TiRu2IrAl2 (Cmmm)

TiRu2IrAl2 was built from TiRu2RhAl2 (Cmmm; itself made from RuAl by substitution) by replacing Rh by Ir.

We optimised the atoms and lattice with plane-wave r2SCAN, keeping the symmetry. For comparison we relaxed it with the hybrid HSE06.

Computing times, on virtual CPUs of a shared Intel Xeon server
Method | k-points | One run
r2SCAN | 9×9×12 | 92 s on 1 CPU
r2SCAN+SOC | 9×9×12 | 2.1 min on 2 CPUs
HSE06 | 9×9×11 | 55 s on 8 CPUs
One run is the wall time to compute the 6-atom cell from scratch, at fixed geometry with those k-points, plus any analysis of its bands, orbitals and charges, which differs between methods.

The plasma energy is the unscreened one, from the bands' slopes on the Fermi surface, which was sampled on a fine grid of its own, and not on the k-mesh. It is not the plasmon's energy, which is shifted by transitions between bands. Among metals that have been measured, Drude fits to optical data mostly come within 10% of such values for simple and noble metals. They are up to about 40% lower for transition metals and their compounds, and lower still for strongly correlated ones. The mean over directions is a root mean square. Spin-orbit coupling can matter with Ir: in tests on metals with 5d elements, it lowered the plasma energy by 5% typically and 17% at most. The resistivity is only the part that phonons cause in a perfect, ordered crystal, by the Boltzmann equation with harmonic phonons and no thermal expansion. In tests, half of 74 compounds measured 1.1 to 2 times r2SCAN's value, or 1.2 to 2.1 times PBEsol's, in part from their defects. A quarter measured more, carbides often several times as much, and a few about a third less than was computed. Spin-orbit coupling is left out, and can matter with Ir: in tests with Ta, W, Re, Ir and Pt, leaving it out put the resistivity 4 to 36% low. The mean over directions is the inverse of the mean conductivity, and is near a polycrystal's value. HSE06 tends to make a metal's bands too wide and its moments too large, so a GGA is often nearer to measurement.

Property | Method and value
Formation energy (eV/atom) | r2SCAN gives −0.941, HSE06 gives −1.086
Volume per atom (Å³) | r2SCAN gives 13.71, HSE06 gives 13.56
Resistivity from phonons at 300 K (mean over directions), in μΩ cm | r2SCAN gives 7.7
Drude plasma energy (mean over directions), in eV | r2SCAN gives 4.64

It has no band gap in r2SCAN. It has none in HSE06 either.

At 0 K, r2SCAN finds no imaginary vibration in a supercell of 216 atoms.

Orthorhombic, Cmmm (No. 65), with a = 4.293 Å, b = 12.645 Å, c = 3.030 Å
Al 4i (0, 0.3320, 0)
Ti 2a (0, 0, 0)
Ru 4j (0, 0.1666, 1/2)
Ir 2c (0, 1/2, 1/2)